Relaxed structures: ZnSeO4

Films of ZnSeO4 with (001) faces were cut to different thicknesses. Each has the bulk's composition, and bare surfaces. The in-plane lattice was held at the bulk's, and all atoms relaxed.

ZnSeO4 (P2/c), relaxed in PBE (VASP):
{"group": "P2/c", "cell": {"a": 4.685, "b": 5.625, "c": 4.851, "beta": 96.04}, "sites": [["O", "4g", 0.2142, 0.0998, 0.4519], ["O", "4g", 0.2451, 0.3646, 0.8991], ["Se", "2e", 0, 0.1605, 0.75], ["Zn", "2f", 0.5, 0.3226, 0.25]]}

The (001) surface of ZnSeO4 (P2/c), 4.8 Å film, relaxed in PBE (VASP) (doubtful: the cells may differ in a second way, such as a distortion that only some of them made, so their differences needn't come from the stated change):
12
Lattice="4.6853 0 0 0 5.6245 0 0 0 17.3596" pbc="T T F"
O 3.329 2.859 6.552
O 3.329 5.578 6.552
Se 3.828 4.218 7.384
O 0.797 4.218 7.623
Zn 2.807 1.406 7.777
O 0.923 1.406 8.379
O 3.253 4.218 8.981
Zn 1.369 4.218 9.583
O 3.379 1.406 9.736
Se 0.348 1.406 9.975
O 0.847 0.046 10.808
O 0.847 2.766 10.808

The (001) surface of ZnSeO4 (P2/c), 7.2 Å film, relaxed in PBE (VASP) (doubtful: the cells may differ in a second way, such as a distortion that only some of them made, so their differences needn't come from the stated change):
18
Lattice="4.6853 0 0 0 5.6245 0 0 0 19.7717" pbc="T T F"
O 2.15 5.548 5.681
O 2 2.856 6.348
O 4.39 4.151 6.59
Se 2.779 4.315 6.645
Zn 1.564 1.179 7.183
O 2.284 5.087 8.164
O 0.253 0.889 8.691
O 3.135 2.802 9.154
Se 4.304 1.869 9.886
Zn 1.961 4.278 9.886
O 0.788 2.802 10.617
O 3.669 0.889 11.081
O 1.638 5.087 11.608
Zn 2.358 1.179 12.589
Se 1.143 4.315 13.127
O 4.217 4.151 13.182
O 1.922 2.856 13.424
O 1.772 5.548 14.091

The (001) surface of ZnSeO4 (P2/c), 9.6 Å film, relaxed in PBE (VASP) (doubtful: the cells may differ in a second way, such as a distortion that only some of them made, so their differences needn't come from the stated change):
24
Lattice="4.6853 0 0 0 5.6245 0 0 0 22.1838" pbc="T T F"
O 3.234 2.3 5.697
O 3.261 5.015 5.685
Se 3.746 3.656 6.527
O 0.715 3.633 6.769
Zn 2.708 0.836 6.904
O 0.826 0.817 7.514
O 3.17 3.684 8.122
Zn 1.292 3.652 8.732
O 3.277 0.874 8.861
Se 0.243 0.839 9.106
O 0.767 2.188 9.943
O 0.712 5.095 9.943
O 2.956 0.529 12.24
O 2.9 3.437 12.241
Se 3.424 4.786 13.077
O 0.391 4.751 13.323
Zn 2.376 1.973 13.451
O 0.498 1.941 14.061
O 2.841 4.807 14.67
Zn 0.96 4.788 15.28
O 2.953 1.992 15.415
Se 4.607 1.969 15.657
O 0.406 0.609 16.499
O 0.433 3.325 16.487
